Crystal record: TiFe4Zn (F-43m)

The starting structure is a calculated one from the Alexandria database (agm002322638).

Method
The geometry is from PBEsol (VASP, 450 eV cutoff) under symmetry constraints. Values from the machine-learned potential PET-OMat-S follow a separate relaxation.

Computing times, on virtual CPUs of a shared AMD EPYC server
Method | k-points | One run
PBEsol (VASP) | 11×11×11 | not given
r2SCAN (GPAW) | 11×11×11 | 5.8 min on 8 CPUs
mBEEF (VASP) | 11×11×11 | not given
PET-OMat-S | n/a | under 1 s on 1 CPU
PBEsol+DMFT (w2dynamics) | 8×8×8 | not given
One run is the wall time to compute the 6-atom cell from scratch, at fixed geometry with those k-points, plus any analysis of its bands, orbitals and charges, which differs between methods. DMFT's k-points and times are for primitive cells, which can have fewer atoms, and one run covers its bands and all the iterations of its loop.

Bulk TiFe4Zn was computed with parallel spins. At its relaxed geometry under PBEsol, one antiparallel start ends about 130 meV per magnetic atom higher, and no other order was tried.

Structure
The crystal is cubic (F-43m). Its primitive cell in POSCAR format:
TiFe4Zn
1.0
-3.2932 -2.3286 -2.3286
0 -4.6572 0
-3.2932 -2.3286 2.3286
Ti Fe Zn
1 4 1
Direct
0 0 0
0.3758 0.8726 0.3758
0.3758 0.3758 0.8726
0.3758 0.3758 0.3758
0.8726 0.3758 0.3758
0.75 0.75 0.75

Properties
Formation energy (eV/atom): PET-OMat-S gives −0.155
Volume per atom (Å³): PET-OMat-S gives 12.44
Bulk modulus (GPa): PET-OMat-S gives 145

Dynamical mean-field theory (PBEsol+DMFT in w2dynamics; U = 6.6 eV and J = 0.82 eV on Fe d; U = 3.7 eV and J = 0.57 eV on Ti d) describes the paramagnet at 600 K. Such results depend on U and J. The paramagnet is a metal whose quasiparticles are damped, so its mass enhancement is rough. It has a mass enhancement of 2.3 and unscreened d moments of up to 0.9 μB.

Stability
At 0 K, PET-OMat-S finds no imaginary vibration in a supercell of 48 atoms.